Monoclinic PtMo3Te5Se3 from first principles

PtMo3Te5Se3 was modelled from WMo3Te8 (Pmm2; itself made from MoTe2 by substitution) by replacing W by Pt, then replacing 37.5% of the Te by Se in an ordered pattern.

How was it computed?
We optimised the atoms and lattice with plane-wave rVV10 in the DFT code, keeping the symmetry.

Computing times, on virtual CPUs of a shared Intel Xeon (Granite Rapids) server
Method | k-points | One run
rVV10 | 9×2×5 | 3.4 min on 2 CPUs
One run is the wall time to compute the 12-atom cell from scratch, at fixed geometry with those k-points, plus any analysis of its bands, orbitals and charges, which differs between methods.

The density of states is a broadened average over interpolated bands, and can be 20% or more from the value at the Fermi level itself. The geometry comes from the rVV10 functional, which tends to make lattice constants too large, by up to about 3%.

Where are the atoms?
data_PtMo3Te5Se3
_symmetry_space_group_name_H-M 'Pm'
_symmetry_Int_Tables_number 6
_cell_length_a 6.096
_cell_length_b 3.509
_cell_length_c 14.037
_cell_angle_alpha 90
_cell_angle_beta 92.11
_cell_angle_gamma 90
loop_
_atom_site_label
_atom_site_fract_x
_atom_site_fract_y
_atom_site_fract_z
Mo1 0.349 0 0.004
Mo2 0.1967 0.5 0.4921
Mo3 0.8452 0.5 0.0035
Te1 0.3155 0 0.6359
Se1 0.1882 0.5 0.1172
Te2 0.1688 0.5 0.8701
Te3 0.293 0 0.3478
Te4 0.846 0.5 0.6225
Te5 0.6936 0 0.1393
Se2 0.6693 0 0.8886
Se3 0.8296 0.5 0.3916
Pt1 0.6052 0 0.4874

What does the calculation predict?
Property | rVV10
Formation energy (eV/atom) | −0.194
Volume per atom (Å³) | 25.00
Density of states within 0.4 eV of E_F (states/eV per atom) | 0.34

It has no band gap in rVV10, and the states at the Fermi level are mainly Mo d and Te p.